Trigonal AlB5P5N from first principles

AlB5P5N was derived from AlN (P63mc) by replacing 83.3% of the N by P in an ordered pattern, then replacing 83.3% of the Al by B in an ordered pattern.

We optimised the atoms and lattice with plane-wave PBE in VASP, keeping the symmetry. For comparison we relaxed it with the machine-learned potential PET-MAD-S 1.6.

Computing times, on virtual CPUs of a shared server
Method | k-points | One run
PBE (VASP) | 5×5×5 | 54 s on 1 CPU
PET-MAD-S 1.6 | n/a | under 1 s on 1 CPU
One run is the wall time to compute the 12-atom cell from scratch, at fixed geometry with those k-points, plus any analysis of its bands, orbitals and charges, which differs between methods.

The formation energy's elemental references include orthorhombic P. In PBE, the conduction edge lies off the points of symmetry and was only roughly located, which at times puts the electron mass 10% or more off.

Trigonal, P31m (No. 157), with a = 5.542 Å, c = 5.343 Å
P 3c (0, 0.6431, 0.137), 2b (1/3, 2/3, 0.636)
N 1a (0, 0, 0.574)
B 3c (0, 0.7090, 0.504), 2b (1/3, 2/3, 0.010)
Al 1a (0, 0, 0.930)

Al has 1 N at 1.90 and 3 P at 2.27 Å.

At 0 K, PET-MAD-S 1.6 finds no imaginary vibration in a supercell of 24 atoms. Its PBE energy of mixing from Al6P5N and B6P5N in the P31m structure is +123 meV/atom.

Property | PBE | PET-MAD-S 1.6
Band gap (eV) | 0.48 | n/a
Formation energy (eV/atom) | −0.301 | −0.358
Volume per atom (Å³) | 11.84 | 11.78
Bulk modulus (GPa) | n/a | 164
Harmonic-mean electron mass (m_e) | 0.336 | n/a
Harmonic-mean hole mass (m_e) | 0.38 | n/a

In PBE the gap is indirect; the valence edge is mainly P p and B p.